Relaxed structures: CuAsS

Films of CuAsS with (010) faces were cut to different thicknesses. Each has the bulk's composition, and bare surfaces. The in-plane lattice was held at the bulk's, and all atoms relaxed.

CuAsS (Pnma), relaxed in PBE (GPAW):
{"group": "Pnma", "cell": {"a": 11.449, "b": 3.837, "c": 5.48}, "sites": [["As", "4c", 0.014, 0.75, 0.6507], ["Cu", "4c", 0.1754, 0.75, 0.9373], ["S", "4c", 0.1682, 0.25, 0.1721]]}

The (010) surface of CuAsS (Pnma), 5.7 Å film, relaxed in PBE (GPAW):
18
Lattice="11.4489 0 0 0 5.4805 0 0 0 16.8301" pbc="T T F"
S 1.755 0.896 6.369
S 7.479 1.845 6.369
Cu 9.192 0.708 7.082
As 5.592 0.849 7.098
As 11.316 1.892 7.098
Cu 3.468 2.032 7.082
Cu 8.139 2.777 8.415
S 3.908 3.758 8.415
As 0.428 3.915 8.415
As 6.153 4.306 8.415
S 9.632 4.463 8.415
Cu 2.414 5.443 8.415
Cu 9.192 0.708 9.748
As 5.592 0.849 9.732
As 11.316 1.892 9.732
Cu 3.468 2.032 9.748
S 1.755 0.896 10.461
S 7.479 1.845 10.461

The (010) surface of CuAsS (Pnma), 7.7 Å film, relaxed in PBE (GPAW):
24
Lattice="11.4489 0 0 0 5.4805 0 0 0 18.745" pbc="T T F"
As 5.576 0.685 6.357
S 1.721 0.762 6.438
S 7.446 1.978 6.438
As 11.3 2.055 6.357
Cu 9.288 0.861 7.053
Cu 3.564 1.88 7.053
As 0.169 3.502 8.313
As 5.894 4.719 8.313
Cu 7.678 3.041 8.444
S 3.825 3.679 8.356
S 9.55 4.542 8.356
Cu 1.954 5.18 8.444
Cu 9.495 0.301 10.301
Cu 3.771 2.439 10.301
As 5.555 0.762 10.432
S 1.899 0.939 10.389
S 7.624 1.802 10.389
As 11.28 1.979 10.432
Cu 7.885 3.601 11.692
Cu 2.161 4.62 11.692
S 4.003 3.502 12.307
S 9.728 4.718 12.307
As 0.149 3.425 12.388
As 5.873 4.795 12.388
